Relaxed structures: SnSi2O6

Biaxial strain was applied to SnSi2O6 in the (100) plane. Positive strain is tensile. Indices refer to the conventional cell of the ordered crystal (C222). The atoms and the rest of the lattice relaxed, so that the only stress is the imposed one.

SnSi2O6 (C222), -1.5% biaxial strain in the (100) plane, relaxed in PBE (VASP):
{"group": "C222", "cell": {"a": 5.305, "b": 9.477, "c": 5.824}, "sites": [["O", "4h", 0, 0.2348, 0.5], ["O", "8l", 0.2346, 0.3917, 0.185], ["Si", "4k", 0.25, 0.25, 0.342], ["Sn", "2b", 0, 0.5, 0]]}

SnSi2O6 (C222), +1.5% biaxial strain in the (100) plane, relaxed in PBE (VASP):
{"group": "C222", "cell": {"a": 5.171, "b": 9.766, "c": 6.001}, "sites": [["O", "4h", 0, 0.2286, 0.5], ["O", "8l", 0.2237, 0.3871, 0.1858], ["Si", "4k", 0.25, 0.25, 0.3401], ["Sn", "2b", 0, 0.5, 0]]}

SnSi2O6 (C222), +3% biaxial strain in the (100) plane, relaxed in PBE (VASP):
{"group": "C222", "cell": {"a": 5.102, "b": 9.91, "c": 6.09}, "sites": [["O", "4h", 0, 0.2253, 0.5], ["O", "8l", 0.2174, 0.3849, 0.1864], ["Si", "4k", 0.25, 0.25, 0.3394], ["Sn", "2b", 0, 0.5, 0]]}

SnSi2O6 (C222), +3% biaxial strain in the (100) plane, other dimensions held, relaxed in PBE (VASP):
{"group": "C222", "cell": {"a": 5.239, "b": 9.91, "c": 6.09}, "sites": [["O", "4h", 0, 0.2267, 0.5], ["O", "8l", 0.213, 0.3849, 0.1882], ["Si", "4k", 0.25, 0.25, 0.3423], ["Sn", "2b", 0, 0.5, 0]]}
